Relaxed structures: In2Ga2AlAs5

Films of In2Ga2AlAs5 with (11-20) faces were cut to different thicknesses. Each has the bulk's composition, and bare surfaces. Indices refer to the conventional cell of the ordered crystal (R3m). The in-plane lattice was held at the bulk's, and all atoms relaxed.

In2Ga2AlAs5 (R3m), relaxed in PBE (VASP):
{"group": "R3m", "cell": {"a": 4.189, "c": 51.394}, "sites": [["Al", "3a", 0, 0, 0.2], ["As", "3a", 0, 0, 0.1516], ["As", "3a", 0, 0, 0.3504], ["As", "3a", 0, 0, 0.5482], ["As", "3a", 0, 0, 0.7547], ["As", "3a", 0, 0, 0.9455], ["Ga", "3a", 0, 0, 0.5969], ["Ga", "3a", 0, 0, 0.803], ["In", "3a", 0, 0, 0.4021], ["In", "3a", 0, 0, 0.9976]]}

The (11-20) surface of In2Ga2AlAs5 (R3m), 4.2 Å film, relaxed in PBE (VASP):
20
Lattice="17.3014 0 0 -1.0143 7.1846 0 0 0 15.0946" pbc="T T F"
As 16.082 1.29 6.086
As 11.893 5.401 6.115
As 2.039 4.256 6.326
As 8.999 2.595 6.361
As 5.006 7.023 6.37
In 13.771 0.499 7.161
Ga 9.76 4.801 7.198
Al 6.824 1.966 7.317
In -0.333 3.497 7.274
Ga 2.816 6.393 7.307
Ga 3.323 2.8 7.788
Al 6.317 5.558 7.778
In -0.84 7.089 7.821
Ga 10.267 1.208 7.897
In 13.264 4.092 7.934
As 5.513 3.43 8.725
As 8.491 6.187 8.733
As 2.547 0.664 8.769
As 12.4 1.809 8.979
As 15.575 4.882 9.008

The (11-20) surface of In2Ga2AlAs5 (R3m), 6.3 Å film, relaxed in PBE (VASP):
30
Lattice="17.3014 0 0 -1.0143 7.1846 0 0 0 17.1891" pbc="T T F"
As 16.311 1.028 6.116
As 11.987 5.257 6.134
As 9.111 2.475 6.345
As 2.285 4.044 6.34
As 5.182 6.857 6.374
In 13.774 0.534 6.739
In -0.284 3.485 6.788
Ga 9.702 4.814 6.919
Al 6.804 1.978 7.008
Ga 2.849 6.366 6.987
In 17.148 0.256 8.595
As 2.555 0.598 8.595
Ga 9.887 1.566 8.595
As 12.392 1.862 8.595
Ga 3.023 3.12 8.595
As 5.543 3.422 8.595
In 12.876 4.486 8.595
As 15.569 4.824 8.595
Al 5.976 5.941 8.595
As 8.472 6.223 8.595
Al 6.804 1.978 10.181
Ga 2.849 6.366 10.202
Ga 9.702 4.814 10.27
In -0.284 3.485 10.401
In 13.774 0.534 10.45
As 9.111 2.475 10.845
As 2.285 4.044 10.849
As 5.182 6.857 10.815
As 16.311 1.028 11.073
As 11.987 5.257 11.055

The (11-20) surface of In2Ga2AlAs5 (R3m), 8.4 Å film, relaxed in PBE (VASP):
40
Lattice="17.3014 0 0 -1.0143 7.1846 0 0 0 19.2837" pbc="T T F"
As 16.301 1.045 6.007
As 11.954 5.266 6.039
As 9.098 2.476 6.381
As 2.319 4.041 6.365
As 5.182 6.866 6.404
In 13.814 0.478 6.798
In -0.219 3.417 6.887
Ga 9.74 4.788 7.016
Ga 2.89 6.331 7.125
Al 6.838 1.938 7.17
In 17.227 0.154 8.367
In 12.993 4.386 8.359
Ga 9.987 1.487 8.507
Ga 3.079 3.041 8.533
Al 6.043 5.869 8.516
As 12.46 1.804 8.639
As 15.639 4.762 8.633
As 2.587 0.549 8.664
As 5.574 3.382 8.698
As 8.523 6.174 8.665
As 9.03 2.582 10.619
As 2.08 4.141 10.62
As 11.953 5.397 10.645
As 5.067 6.975 10.586
As 16.146 1.169 10.65
Al 6.55 2.276 10.768
Ga 9.479 5.079 10.777
Ga 2.572 6.633 10.751
In 13.5 0.794 10.924
In 16.72 3.746 10.916
Al 6.331 5.53 12.114
Ga 3.398 2.738 12.159
Ga 10.247 1.196 12.268
In -0.726 7.01 12.397
In 13.307 4.071 12.486
As 2.826 0.449 12.919
As 5.689 3.274 12.879
As 8.591 6.069 12.902
As 12.461 1.674 13.244
As 15.794 4.637 13.276
